Crystal record: Pt2Cu5 (C2/c)

The starting structure is a calculated one from the Alexandria database (agm005531728).

How was it computed?
The geometry is from r2SCAN (our DFT code, 500 eV cutoff) under symmetry constraints. Single-point runs followed with the hybrid HSE06 (our DFT code). Values from PBEsol (our DFT code) and the machine-learned potential PET-OMat-S follow a separate relaxation.

Computing times, on virtual CPUs of a shared AMD EPYC server
Method | k-points | One run
r2SCAN (our DFT code) | 7×7×4 | 2 min on 1 CPU
r2SCAN (VASP) | 7×7×4 | not given
PBEsol (our DFT code) | 7×7×4 | 84 s on 1 CPU
HSE06 (our DFT code) | 7×7×4 | 62 s on 12 CPUs
HSE03 (our DFT code) | 7×7×4 | 62 s on 12 CPUs
PET-OMat-S | n/a | under 1 s on 1 CPU
One run is the wall time to compute the 14-atom cell from scratch, at fixed geometry with those k-points, plus any analysis of its bands, orbitals and charges, which differs between methods.

HSE06 tends to make a metal's bands too wide and its moments too large, so a GGA is often nearer to measurement. The density of states is a broadened average over interpolated bands, and can be 20% or more from the value at the Fermi level itself. The k-mesh alone can make changes of about 3% in the density of states, so its trend here is hardly resolved.

Where are the atoms?
data_Pt2Cu5
_symmetry_space_group_name_H-M 'C2/c'
_symmetry_Int_Tables_number 15
_cell_length_a 11.672
_cell_length_b 4.458
_cell_length_c 6.843
_cell_angle_alpha 90
_cell_angle_beta 92.91
_cell_angle_gamma 90
loop_
_atom_site_label
_atom_site_fract_x
_atom_site_fract_y
_atom_site_fract_z
Cu1 0 0.6765 0.25
Cu2 0.1479 0.3266 0.4628
Cu3 0.2858 0.3294 0.1832
Pt1 0.0764 0.1805 0.1051

What is known of its stability?
At 0 K, PBEsol finds no imaginary vibration at the zone centre.

What does the calculation predict?
Property | r2SCAN | HSE06 | PBEsol | PET-OMat-S
Formation energy (eV/atom) | −0.119 | n/a | −0.091 | −0.105
Volume per atom (Å³) | 12.70 | n/a | 12.52 | 13.05
Bulk modulus (GPa) | n/a | n/a | 199 | 168
Density of states within 0.4 eV of E_F (states/eV per atom) | 0.39 | 0.24 | 0.44 | n/a
Shear modulus (GPa) | n/a | n/a | 57 | 45
Debye temperature from elasticity (K) | n/a | n/a | 299 | 267
Highest phonon at Γ (cm⁻¹) | n/a | n/a | 242 | 228

It has no band gap in r2SCAN, and the states at the Fermi level are mainly Pt d and Cu d. It has none in HSE06 or HSE03 either.